Sn2MoS3Te3 (P3m1)

This crystal was modelled from Hf2ZrS3Te3 (P3m1; itself made from HfS2 by substitution) by replacing Hf by Sn, then replacing Zr by Mo.

How was it computed?
r2SCAN+rVV10: meta-GGA DFT (our DFT code), gave the structure
HSE06: hybrid DFT (our DFT code), at the r2SCAN+rVV10 geometry
rVV10: plane-wave DFT (our DFT code), relaxed for itself

Computing times, on virtual CPUs of a shared AMD EPYC server
Method | k-points | One run
r2SCAN+rVV10 (our DFT code) | 10×10×2 | 86 s on 1 CPU
rVV10 (our DFT code) | 10×10×2 | 55 s on 1 CPU
r2SCAN (our DFT code) | 10×10×2 | 51 s on 1 CPU
r2SCAN-L (VASP) | 10×10×2 | not given
HSE06 (our DFT code) | 10×10×2 | 98 s on 8 CPUs
HSE12s (our DFT code) | 10×10×2 | 91 s on 8 CPUs
One run is the wall time to compute the 9-atom cell from scratch, at fixed geometry with those k-points, plus any analysis of its bands, orbitals and charges, which differs between methods.

A machine-learned potential finds that this structure, once disturbed, distorts and gains at least 45 meV per atom. The formation energy's elemental references include the S8 molecule. HSE06 tends to make a metal's bands too wide and its moments too large, so a GGA is often nearer to measurement. The density of states is a broadened average over interpolated bands, and can be 20% or more from the value at the Fermi level itself.

Where are the atoms?
The crystal is trigonal (P3m1). Its primitive cell in extended XYZ format, in Å:
9
Lattice="3.7274 0 0 -1.8637 3.228 0 0 0 19.1143" pbc="T T T"
S 1.864 1.076 4.627
S 0 2.152 1.82
S 0 2.152 7.524
Mo 0 0 0.653
Te 1.864 1.076 10.685
Te 1.864 1.076 17.957
Te 0 2.152 14.526
Sn 0 0 6.065
Sn 0 0 12.6

What is known of its stability?
At 0 K, r2SCAN+rVV10 finds no imaginary vibration at the zone centre.

What does the calculation predict?
Property | r2SCAN+rVV10 | HSE06 | rVV10
Formation energy (eV/atom) | −0.270 | n/a | −0.209
Volume per atom (Å³) | 25.55 | n/a | 26.14
Bulk modulus (GPa) | n/a | n/a | 35
Density of states at E_F (states/eV per atom) | 0.46 | 0.27 | 0.57
Shear modulus (GPa) | n/a | n/a | 13
Highest phonon at Γ (cm⁻¹) | 336 | n/a | 320

It has no band gap in r2SCAN+rVV10, and the states at the Fermi level are mainly Te p and Mo d. It has none in HSE06 or HSE12s either.